Computed properties of BaSr2La4O9 (R3)

This crystal was built from Ba3La4O9 (R3) by replacing 66.7% of the Ba by Sr in an ordered pattern.

Method
HSE06: hybrid DFT (VASP), gave the structure
r2SCAN: meta-GGA DFT (VASP), relaxed for itself
MACE-MPA-0: machine-learned potential, relaxed for itself

Computing times, on virtual CPUs of a shared Intel Xeon server
Method | k-points | One run
HSE06 (VASP) | 2×2×2 | 5 min on 12 CPUs
r2SCAN (VASP) | 5×5×5 | 4.3 min on 12 CPUs
MACE-MPA-0 | n/a | under 1 s on 1 CPU
One run is the wall time to compute the 16-atom cell from scratch, at fixed geometry with those k-points, plus any analysis of its bands, orbitals and charges, which differs between methods. Semilocal runs correct the energies, forces and stresses of HSE06 (VASP) for a coarse k-mesh, and a single run's time leaves them out.

The HSE06 k-mesh is coarse, which can put its gap about 0.1 eV off.

Structure
{"space_group": "R3 (No. 146, hexagonal axes)", "abc_angstrom": [6.239, 6.239, 26.815], "angles": [90, 90, 120], "sites": [["O", "9b", 0.0147, 0.6342, 0.0316], ["O", "9b", 0.3324, 0.0746, 0.2536], ["O", "9b", 0.6256, 0.0067, 0.1453], ["Sr", "3a", 0, 0, 0.9961], ["Sr", "3a", 0, 0, 0.1772], ["Ba", "3a", 0, 0, 0.5783], ["La", "3a", 0, 0, 0.3066], ["La", "3a", 0, 0, 0.4346], ["La", "3a", 0, 0, 0.7375], ["La", "3a", 0, 0, 0.8669]]}

Ba has 3 O at 2.56 Å; Sr has 6 O at 2.51 to 2.78 Å; La has 6 O at 2.30 to 2.77 Å.

Properties
Band gap (eV): HSE06 gives 4.61, r2SCAN gives 3.55
Formation energy (eV/atom): HSE06 gives −3.195, r2SCAN gives −3.368, MACE-MPA-0 gives −3.224
Volume per atom (Å³): HSE06 gives 18.83, r2SCAN gives 18.91, MACE-MPA-0 gives 19.23
Bulk modulus (GPa): MACE-MPA-0 gives 84
Harmonic-mean electron mass (m_e): r2SCAN gives 0.591

In HSE06 the gap is nearly direct; the valence edge is mainly O p.

Stability
At 0 K, MACE-MPA-0 finds no imaginary vibration in a supercell of 64 atoms.